Relaxed structures: In5Ga3Te4Se4

One point defect at a time was put into In5Ga3Te4Se4: Se vacancy (site 1 of 4); Ga-on-In antisite (site 1 of 5); In vacancy (site 5 of 5). The perfect cell has 48 atoms. Its lattice was held, and the atoms relaxed.

A neutral Se vacancy (site 1 of 4) in In5Ga3Te4Se4 (Cm), 48-atom cell, relaxed in r2SCAN+D3(BJ):
47
Lattice="6.4534 6.1912 0.2971 -6.4534 6.1912 -0.2971 -1.864 0 17.5732" pbc="T T T"
Ga -0.574 4.13 1.062
Ga -0.574 8.253 1.062
Se -3.054 4.163 1.211
Se -3.054 8.22 1.211
Ga 5.689 6.191 1.431
Se 3.254 6.191 1.633
Te -0.056 2.046 2.669
Te -0.052 6.191 2.703
Te -0.056 10.337 2.669
In -2.93 6.191 2.985
In 3.501 4.073 3.294
In 3.501 8.309 3.294
In -4.455 6.191 5.37
In 1.99 4.105 5.681
In 1.99 8.277 5.681
Te -0.89 4.119 5.76
Te -0.89 8.263 5.76
Te 5.569 6.191 6.075
Te -4.172 4.136 7.322
Te -4.172 8.246 7.322
Te 2.277 6.191 7.593
In -0.606 2.067 7.717
In -0.614 6.191 7.703
In -0.606 10.315 7.717
Ga -1.774 2.086 10.061
Ga -1.789 6.191 10.05
Ga -1.774 10.296 10.061
Se -4.219 6.191 10.441
Se 2.246 4.118 10.766
Se 2.246 8.264 10.766
Te -7.645 6.191 11.343
Te -1.173 4.141 11.656
Te -1.173 8.241 11.656
Ga -3.877 4.151 11.986
Ga -3.877 8.231 11.986
Ga 2.58 6.191 12.172
In -5.121 4.653 14.321
In -5.121 7.73 14.321
In 1.165 6.191 14.393
Se -1.363 2.027 14.704
Se -1.363 10.355 14.704
Se -1.49 6.191 14.815
Se 1.59 4.016 15.998
Se 1.59 8.366 15.998
In -1.039 4.071 16.416
In -1.039 8.311 16.416
In 4.501 6.191 16.51

A neutral Se vacancy (site 1 of 4) in In5Ga3Te4Se4 (Cm), 48-atom cell, relaxed in rVV10:
47
Lattice="6.457 6.381 0.1142 -6.457 6.381 -0.1142 -2.3614 0 17.5385" pbc="T T T"
Ga -0.655 4.263 1.055
Ga -0.655 8.499 1.055
Se -3.2 4.303 1.179
Se -3.2 8.459 1.179
Ga 5.589 6.381 1.274
Se 3.099 6.381 1.469
Te -0.13 2.115 2.69
Te -0.137 6.381 2.737
Te -0.13 10.647 2.69
In -3.084 6.381 2.995
In 3.36 4.182 3.149
In 3.36 8.58 3.149
In -4.628 6.381 5.449
In 1.824 4.23 5.608
In 1.824 8.532 5.608
Te -1.112 4.248 5.722
Te -1.112 8.514 5.722
Te 5.347 6.381 5.846
Te -4.313 4.276 7.448
Te -4.313 8.486 7.448
Te 2.136 6.381 7.548
In -0.792 2.129 7.696
In -0.81 6.381 7.695
In -0.792 10.633 7.696
Ga -2.003 2.149 10.083
Ga -2.023 6.381 10.093
Ga -2.003 10.613 10.083
Se -4.515 6.381 10.488
Se 1.962 4.242 10.598
Se 1.962 8.52 10.598
Te -7.875 6.381 11.57
Te -1.373 4.261 11.707
Te -1.373 8.501 11.707
Ga 2.285 6.381 12.024
Ga -4.153 4.275 12.07
Ga -4.153 8.487 12.07
In 0.698 6.381 14.218
In -5.494 4.772 14.464
In -5.494 7.99 14.464
Se -1.807 2.082 14.651
Se -2.011 6.381 14.742
Se -1.807 10.68 14.651
Se 1.183 4.19 15.897
Se 1.183 8.572 15.897
In 3.959 6.381 16.282
In -1.501 4.203 16.375
In -1.501 8.559 16.375

A neutral Ga-on-In antisite (site 1 of 5) in In5Ga3Te4Se4 (Cm), 48-atom cell, relaxed in r2SCAN+D3(BJ):
48
Lattice="6.4534 6.1912 0.2971 -6.4534 6.1912 -0.2971 -1.864 0 17.5732" pbc="T T T"
Ga -0.628 4.158 1.093
Ga -0.628 8.225 1.093
Se -3.081 4.233 1.408
Ga 5.808 6.191 1.363
Se -3.081 8.149 1.408
Se 3.346 6.191 1.636
Te -0.029 2.068 2.66
Te -0.029 10.314 2.66
Te -0.095 6.191 2.754
Ga -2.817 6.191 2.966
In 3.567 4.11 3.351
In 3.567 8.272 3.351
In -4.319 6.191 5.235
In 2.044 4.126 5.709
In 2.044 8.256 5.709
Te -0.835 4.124 5.788
Te -0.835 8.258 5.788
Te 5.658 6.191 6.021
Te -4.118 4.176 7.283
Te -4.118 8.206 7.283
Te 2.335 6.191 7.642
In -0.544 2.032 7.694
In -0.558 6.191 7.72
In -0.544 10.351 7.694
Ga -1.777 2.057 10.015
Ga -1.785 6.191 10.034
Ga -1.777 10.325 10.015
Se -4.228 6.191 10.464
Se 2.229 4.129 10.745
Se 2.229 8.253 10.745
Te -7.675 6.191 11.347
Te -1.221 4.12 11.637
Te -1.221 8.262 11.637
Ga -3.895 4.12 11.925
Ga -3.895 8.263 11.925
Ga 2.559 6.191 12.222
In -5.303 4.12 14.16
In -5.303 8.262 14.16
In 1.171 6.191 14.477
Se -1.545 2.075 14.69
Se -1.527 6.191 14.674
Se -1.545 10.307 14.69
Se -5.017 6.191 15.817
Se 1.439 4.12 16.147
In -7.703 6.191 16.051
Se 1.439 8.263 16.147
In -1.25 4.141 16.361
In -1.25 8.241 16.361

A neutral Ga-on-In antisite (site 1 of 5) in In5Ga3Te4Se4 (Cm), 48-atom cell, relaxed in rVV10:
48
Lattice="6.457 6.381 0.1142 -6.457 6.381 -0.1142 -2.3614 0 17.5385" pbc="T T T"
Ga -0.694 4.28 1.097
Ga -0.694 8.482 1.097
Ga 5.749 6.381 1.187
Se -3.206 4.352 1.401
Se -3.206 8.41 1.401
Se 3.227 6.381 1.456
Te -0.089 2.131 2.693
Te -0.089 10.631 2.693
Te -0.153 6.381 2.777
Ga -2.947 6.381 2.992
In 3.437 4.237 3.204
In 3.437 8.525 3.204
In -4.5 6.381 5.319
In 1.878 4.25 5.621
In 1.878 8.512 5.621
Te -1.059 4.254 5.748
Te -1.059 8.508 5.748
Te 5.426 6.381 5.808
Te -4.253 4.303 7.407
Te -4.253 8.459 7.407
Te 2.208 6.381 7.578
In -0.726 2.1 7.683
In -0.736 6.381 7.713
In -0.726 10.662 7.683
Ga -2.045 2.125 10.033
Ga -2.045 10.637 10.033
Ga -2.048 6.381 10.058
Se -4.552 6.381 10.481
Se 1.903 4.254 10.579
Se 1.903 8.508 10.579
Te -7.937 6.381 11.562
Te -1.479 4.247 11.679
Te -1.479 8.515 11.679
Ga -4.223 4.246 11.976
Ga -4.223 8.516 11.976
Ga 2.235 6.381 12.091
In -5.706 4.247 14.245
In -5.706 8.515 14.245
In 0.775 6.381 14.385
Se -2.014 2.136 14.625
Se -1.995 6.381 14.613
Se -2.014 10.626 14.625
Se -5.409 6.381 15.927
Se 1.048 4.242 16.081
Se 1.048 8.52 16.081
In -8.153 6.381 16.194
In -1.7 4.265 16.32
In -1.7 8.497 16.32

A neutral In vacancy (site 5 of 5) in In5Ga3Te4Se4 (Cm), 48-atom cell, spin-polarized, relaxed in r2SCAN+D3(BJ):
47
Lattice="6.4534 6.1912 0.2971 -6.4534 6.1912 -0.2971 -1.864 0 17.5732" pbc="T T T"
Ga -0.642 4.131 0.95
Ga -0.642 8.251 0.95
Se -3.118 4.116 1.264
Ga 5.699 6.191 1.286
Se -3.118 8.266 1.264
Se 3.264 6.191 1.62
Te -0.054 2.057 2.583
Te -0.064 6.191 2.611
Te -0.054 10.325 2.583
In -2.926 6.191 2.945
In 3.541 4.106 3.282
In 3.541 8.276 3.282
In -4.377 6.191 5.39
In 2.062 4.118 5.688
In 2.062 8.264 5.688
Te -0.839 4.133 5.777
Te -0.839 8.25 5.777
Te 5.626 6.191 6.101
Te -4.136 4.124 7.369
Te -4.136 8.258 7.369
Te 2.319 6.191 7.634
In -0.559 2.078 7.716
In -0.561 6.191 7.722
In -0.559 10.304 7.716
Ga -1.695 2.158 10.092
Ga -1.709 6.191 10.096
Ga -1.695 10.225 10.092
Se -4.139 6.191 10.575
Se 2.297 4.1 10.879
Se 2.297 8.282 10.879
Te -7.466 6.191 11.332
Te -1.118 4.172 11.743
Te -1.118 8.211 11.743
Ga 2.875 6.191 11.914
Ga -3.777 4.252 12.199
Ga -3.777 8.13 12.199
In -5.278 4.078 14.393
In -5.278 8.304 14.393
Se -1.556 2.092 14.602
Se -1.556 10.29 14.602
Se -2.038 6.191 14.651
In -7.915 6.191 15.93
Se 1.413 4.288 16.011
Se -5.227 6.191 15.986
Se 1.413 8.095 16.011
In -1.178 4.238 16.197
In -1.178 8.144 16.197

A neutral In vacancy (site 5 of 5) in In5Ga3Te4Se4 (Cm), 48-atom cell, spin-polarized, relaxed in rVV10 (doubtful: this method may have relaxed the cell to another structure than the given one):
47
Lattice="6.457 6.381 0.1142 -6.457 6.381 -0.1142 -2.3614 0 17.5385" pbc="T T T"
Ga -0.609 4.248 0.959
Ga -0.609 8.514 0.959
Ga 5.722 6.381 1.127
Se -3.158 4.226 1.26
Se -3.158 8.536 1.26
Se 3.221 6.381 1.438
Te -0.051 2.117 2.639
Te -0.051 10.645 2.639
Te -0.072 6.381 2.657
In -3.013 6.381 2.993
In 3.468 4.234 3.162
In 3.468 8.528 3.162
In -4.562 6.381 5.483
In 1.875 4.247 5.593
In 1.875 8.515 5.593
Te -1.078 4.244 5.759
Te -1.078 8.518 5.759
Te 5.396 6.381 5.895
Te -4.309 4.242 7.486
Te -4.309 8.52 7.486
Te 2.166 6.381 7.576
In -0.766 6.381 7.71
In -0.794 2.127 7.765
In -0.794 10.635 7.765
Ga -2.046 6.381 10.079
Ga -2.092 2.152 10.176
Ga -2.092 10.61 10.176
Se -4.555 6.381 10.473
Se 1.887 4.209 10.711
Se 1.887 8.553 10.711
Te -7.834 6.381 11.595
Te -1.473 4.31 11.758
Te -1.473 8.452 11.758
Ga -4.226 4.318 12.047
Ga -4.226 8.444 12.047
Ga 2.256 6.381 12.402
In -5.622 4.236 14.378
In -5.622 8.526 14.378
Se -1.964 2.148 14.553
Se -2.411 6.381 14.599
Se -1.964 10.614 14.553
Se 1.108 4.43 15.797
Se 1.108 8.332 15.797
In -1.536 4.369 16.147
In -8.272 6.381 16.098
Se -5.531 6.381 16.05
In -1.536 8.393 16.147
